Relaxed structures: HfVS4

In a sheet of HfVS4, a fraction x of the Hf atoms was replaced by Zr. Every composition used one cell of 12 atoms with 2 of these sites, and the atoms and the in-plane lattice relaxed.

A sheet of HfVS4, spin-polarized, relaxed in PBE (GPAW):
12
Lattice="6.9528 0 0 0 5.9922 0 0 0 15.9385" pbc="T T F"
S 6.008 2.444 6.501
S 2.71 2.542 6.538
S 0.944 5.44 6.501
S 4.243 5.538 6.538
Hf 0.857 1.498 7.969
V 4.222 1.498 7.969
V 2.731 4.494 7.969
Hf 6.096 4.494 7.969
S 2.71 0.454 9.4
S 6.008 0.552 9.437
S 0.944 3.548 9.437
S 4.243 3.45 9.4

A sheet of HfVS4, spin-polarized, relaxed in PW91 (SIESTA):
12
Lattice="6.9612 0 0 0 6.0091 0 0 0 15.9385" pbc="T T F"
S 2.707 2.548 6.534
S 6.025 2.456 6.499
S 0.936 5.461 6.499
S 4.254 5.552 6.534
Hf 0.865 1.502 7.969
V 4.246 1.502 7.969
V 2.715 4.507 7.969
Hf 6.096 4.507 7.969
S 2.707 0.457 9.405
S 6.025 0.548 9.44
S 4.254 3.461 9.405
S 0.936 3.553 9.44

A sheet of HfZrV2S8, spin-polarized, relaxed in PBE (GPAW):
12
Lattice="6.9676 0 0 0 5.9992 0 0 0 15.9564" pbc="T T F"
S 6.017 2.453 6.506
S 2.732 2.551 6.548
S 0.949 5.43 6.511
S 4.254 5.551 6.551
Zr 0.86 1.5 7.978
V 4.236 1.5 7.978
V 2.713 4.499 7.978
Hf 6.092 4.499 7.978
S 2.732 0.449 9.408
S 4.254 3.448 9.406
S 0.949 3.568 9.446
S 6.017 0.547 9.45

A sheet of HfZrV2S8, spin-polarized, relaxed in PW91 (SIESTA):
12
Lattice="6.9817 0 0 0 6.0239 0 0 0 15.9564" pbc="T T F"
S 6.034 2.47 6.503
S 2.734 2.563 6.543
S 0.941 5.453 6.506
S 4.268 5.573 6.548
Zr 0.875 1.506 7.978
V 4.27 1.506 7.978
V 2.695 4.518 7.978
Hf 6.094 4.518 7.978
S 2.734 0.449 9.413
S 4.268 3.463 9.409
S 6.034 0.542 9.454
S 0.941 3.583 9.45

A sheet of ZrVS4, spin-polarized, relaxed in PBE (GPAW):
12
Lattice="6.9823 0 0 0 6.0069 0 0 0 15.9594" pbc="T T F"
S 6.027 2.439 6.509
S 0.955 5.443 6.509
S 2.736 2.561 6.554
S 4.246 5.564 6.554
Zr 0.881 1.502 7.98
V 4.269 1.502 7.98
V 2.713 4.505 7.98
Zr 6.101 4.505 7.98
S 2.736 0.443 9.406
S 4.246 3.446 9.406
S 6.027 0.564 9.451
S 0.955 3.568 9.451

A sheet of ZrVS4, spin-polarized, relaxed in PW91 (SIESTA):
12
Lattice="7.0031 0 0 0 6.0388 0 0 0 15.9594" pbc="T T F"
S 6.05 2.454 6.503
S 2.741 2.576 6.55
S 0.953 5.474 6.503
S 4.262 5.596 6.55
Zr 0.896 1.51 7.98
V 4.306 1.51 7.98
V 2.697 4.529 7.98
Zr 6.107 4.529 7.98
S 2.741 0.443 9.41
S 4.262 3.462 9.41
S 6.05 0.565 9.456
S 0.953 3.585 9.456
